NbCo2Al6 (Fmmm)

NbCo2Al6 was modelled from MoRu2Al6 (Fmmm; itself made from RuAl2 by substitution) by replacing Mo by Nb, then replacing Ru by Co.

Structure relaxed by PBEsol in the program VASP. Relaxed separately: the machine-learned potential MACE-MPA-0 and r2SCAN (VASP).

Computing times, on virtual CPUs of a shared AMD EPYC server
Method | k-points | One run
PBEsol (VASP) | 9×9×9 | 2 min on 8 CPUs
r2SCAN (VASP) | 9×9×9 | 2.3 min on 16 CPUs
MACE-MPA-0 | n/a | 1.2 s on 1 CPU
One run is the wall time to compute the 9-atom cell from scratch, at fixed geometry with those k-points, plus any analysis of its bands, orbitals and charges, which differs between methods.

The properties listed below are for a state with no moment on Co. The density of states is a broadened average over interpolated bands, and can be 20% or more from the value at the Fermi level itself.

The crystal is orthorhombic (Fmmm). Its primitive cell in extended XYZ format, in Å:
9
Lattice="-4.265 0 0 2.1325 4.5276 0 2.1325 0 -6.5453" pbc="T T T"
Al 0 3.196 -2.303
Al -2.133 1.332 -2.303
Al 2.133 3.196 -4.242
Al 0 1.332 -4.242
Al -2.133 2.999 0
Al 0 1.529 0
Nb -2.133 0 0
Co 0 0 -2.197
Co -2.133 0 -4.348

Property | PBEsol | MACE-MPA-0 | r2SCAN
Formation energy (eV/atom) | −0.259 | −0.277 | n/a
Volume per atom (Å³) | 14.04 | 14.09 | 14.02
Bulk modulus (GPa) | n/a | 137 | n/a
Density of states at E_F (states/eV per atom) | 0.71 | n/a | 0.57

It has no band gap in PBEsol, and the states at the Fermi level are mainly Co d and Nb d.

At 0 K, MACE-MPA-0 finds it unstable, with imaginary vibration in a supercell of 72 atoms (down to 85i cm⁻¹).